Y2CoPtB (P4/mmm)

This crystal was modelled from Y2CoPtC (P4/mmm) by replacing C by B.

Our DFT code relaxed the cell in r2SCAN, with our DFT code's soft PAW datasets, plane waves to 500 eV, Gaussian smearing of 0.1 eV. A copy was also relaxed with the hybrid HSE06 (our DFT code), PBEsol (our DFT code) and the machine-learned potential MACE-MPA-0.

Computing times, on virtual CPUs of a shared Intel Xeon server
Method | k-points | One run
r2SCAN (our DFT code) | 8×8×10 | 2.3 min on 1 CPU
PBEsol (our DFT code) | 8×8×10 | 89 s on 1 CPU
r2SCAN (our DFT code, second run) | 8×8×10 | 90 s on 1 CPU
MS-PBEl (VASP) | 8×8×10 | not given
HSE06 (our DFT code) | 7×7×8 | 1.8 min on 4 CPUs
MACE-MPA-0 | n/a | under 1 s on 1 CPU
PBEsol+DMFT (w2dynamics) | 12×8×8 | not given
One run is the wall time to compute the 5-atom cell from scratch, at fixed geometry with those k-points, plus any analysis of its bands, orbitals and charges, which differs between methods. DMFT's k-points and times are for primitive cells, which can have fewer atoms, and one run covers its bands and all the iterations of its loop.

The properties listed below are for a state with no moment on Co. HSE06 tends to make a metal's bands too wide and its moments too large, so a GGA is often nearer to measurement. The density of states is a broadened average over interpolated bands, and can be 20% or more from the value at the Fermi level itself.

The crystal is tetragonal (P4/mmm). Its primitive cell in JSON:
{"lattice_angstrom": [[-3.5511, 0.0, 3.5511], [3.5511, 0.0, 3.5511], [0.0, 3.6508, 0.0]], "species": ["B", "Co", "Y", "Y", "Pt"], "fractional": [[0.0, 0.0, 0.5], [0.0, 0.0, 0.0], [0.0, 0.5, 0.5], [0.5, 0.0, 0.5], [0.5, 0.5, 0.0]]}

At 0 K, r2SCAN finds it unstable, with imaginary vibration at the zone centre (down to 34i cm⁻¹).

Property | r2SCAN | HSE06 | PBEsol | MACE-MPA-0
Formation energy (eV/atom) | −0.505 | −0.421 | −0.463 | −0.503
Volume per atom (Å³) | 18.41 | 18.35 | 17.92 | 18.57
Bulk modulus (GPa) | n/a | 111 | 114 | 102
Density of states at E_F (states/eV per atom) | 0.59 | 0.42 | 0.62 | n/a
Shear modulus (GPa) | n/a | 39 | 41 | 36
Debye temperature from elasticity (K) | n/a | 278 | 286 | 270
Highest phonon at Γ (cm⁻¹) | 758 | 709 | 782 | 697

It has no band gap in r2SCAN. It has none in HSE06 either. BLYP in the program VASP disagrees on the formation energy, giving −0.658 eV/atom. Dynamical mean-field theory (PBEsol+DMFT in w2dynamics; U = 7.3 eV and J = 0.88 eV on Co d) describes the paramagnet at 600 K. Such results depend on U and J. The paramagnet is a Fermi liquid. It has a mass enhancement of 1.4 and no large unscreened d moment.